Relaxed structures: InGaAl2Sb4

Hydrostatic pressure was applied to InGaAl2Sb4. The atoms and the lattice relaxed at each pressure.

InGaAl2Sb4 (Pmm2), relaxed in PBEsol (VASP):
{"group": "Pmm2", "cell": {"a": 4.415, "b": 8.845, "c": 6.216}, "sites": [["Al", "2g", 0, 0.2428, 0.0002], ["Ga", "1c", 0.5, 0, 0.5007], ["In", "1d", 0.5, 0.5, 0.5004], ["Sb", "1a", 0, 0, 0.259], ["Sb", "1b", 0, 0.5, 0.2254], ["Sb", "2h", 0.5, 0.2386, 0.757]]}

InGaAl2Sb4 (Pmm2), at 1 GPa, relaxed in PBEsol (VASP):
{"group": "Pmm2", "cell": {"a": 4.387, "b": 8.791, "c": 6.176}, "sites": [["Al", "2g", 0, 0.2427, 0.0003], ["Ga", "1c", 0.5, 0, 0.5005], ["In", "1d", 0.5, 0.5, 0.5006], ["Sb", "1a", 0, 0, 0.2592], ["Sb", "1b", 0, 0.5, 0.2251], ["Sb", "2h", 0.5, 0.2385, 0.757]]}

InGaAl2Sb4 (Pmm2), at 2 GPa, relaxed in PBEsol (VASP):
{"group": "Pmm2", "cell": {"a": 4.362, "b": 8.742, "c": 6.139}, "sites": [["Al", "2g", 0, 0.2426, 0.0003], ["Ga", "1c", 0.5, 0, 0.5002], ["In", "1d", 0.5, 0.5, 0.5009], ["Sb", "1a", 0, 0, 0.2594], ["Sb", "1b", 0, 0.5, 0.2248], ["Sb", "2h", 0.5, 0.2383, 0.7571]]}

InGaAl2Sb4 (Pmm2), at 3 GPa, relaxed in PBEsol (VASP):
{"group": "Pmm2", "cell": {"a": 4.339, "b": 8.697, "c": 6.104}, "sites": [["Al", "2g", 0, 0.2425, 0.0004], ["Ga", "1c", 0.5, 0, 0.5], ["In", "1d", 0.5, 0.5, 0.5012], ["Sb", "1a", 0, 0, 0.2595], ["Sb", "1b", 0, 0.5, 0.2245], ["Sb", "2h", 0.5, 0.2382, 0.7571]]}

InGaAl2Sb4 (Pmm2), at 4 GPa, relaxed in PBEsol (VASP):
{"group": "Pmm2", "cell": {"a": 4.317, "b": 8.654, "c": 6.072}, "sites": [["Al", "2g", 0, 0.2424, 0.0004], ["Ga", "1c", 0.5, 0, 0.4997], ["In", "1d", 0.5, 0.5, 0.5014], ["Sb", "1a", 0, 0, 0.2596], ["Sb", "1b", 0, 0.5, 0.2242], ["Sb", "2h", 0.5, 0.2381, 0.7571]]}
